Trigonal Ga7N3SbAs3 from first principles

Ga7N3SbAs3 was built from Ga7N3As4 (R3; itself made from GaAs by substitution) by replacing 25% of the As by Sb in an ordered pattern.

Structure relaxed by HSE06 in the program VASP. Relaxed separately: r2SCAN (VASP), the machine-learned potential PET-OMAD-S and PBEsol (VASP).

Computing times, on virtual CPUs of a shared Intel Xeon server
Method | k-points | One run
HSE06 (VASP) | 2×2×2 | 5.8 min on 12 CPUs
PBEsol (VASP) | 6×6×6 | 3 min on 4 CPUs
r2SCAN (VASP) | 6×6×6 | 2.8 min on 8 CPUs
PET-OMAD-S | n/a | under 1 s on 1 CPU
One run is the wall time to compute the 14-atom cell from scratch, at fixed geometry with those k-points, plus any analysis of its bands, orbitals and charges, which differs between methods. Semilocal runs correct the energies, forces and stresses of HSE06 (VASP) for a coarse k-mesh, and a single run's time leaves them out.

Spin-orbit coupling is left out of the properties listed below, though the crystal holds Sb. The HSE06 k-mesh is coarse, which can put its gap about 0.1 eV off.

Property | HSE06 | r2SCAN | PET-OMAD-S | PBEsol
Band gap (eV) | 1.06 | 0.59 | n/a | 0.21
Formation energy (eV/atom) | −0.226 | −0.257 | −0.189 | −0.190
Volume per atom (Å³) | 17.63 | 17.71 | 17.50 | 17.54
Bulk modulus (GPa) | n/a | n/a | 93 | n/a
Harmonic-mean electron mass (m_e) | n/a | 0.055 | n/a | n/a

In HSE06 the gap is indirect.

At 0 K, PET-OMAD-S finds no imaginary vibration at the zone centre. Its HSE06 energy of mixing from Ga7N3As4 and Ga7N3Sb4 in the R3 structure is +16 meV/atom.

The crystal is trigonal (R3). Its primitive cell in POSCAR format:
Ga7N3SbAs3
1.0
4.8558 2.8035 3.0224
-4.8558 2.8035 3.0224
0 -5.607 3.0224
N Ga Sb As
3 7 1 3
Direct
0.3931 0.5534 0.8105
0.8105 0.3931 0.5534
0.5534 0.8105 0.3931
0.9979 0.9979 0.9979
0.6694 0.4294 0.813
0.4294 0.813 0.6694
0.1199 0.3523 0.6227
0.813 0.6694 0.4294
0.6227 0.1199 0.3523
0.3523 0.6227 0.1199
0.2787 0.2787 0.2787
0.9595 0.6526 0.0975
0.6526 0.0975 0.9595
0.0975 0.9595 0.6526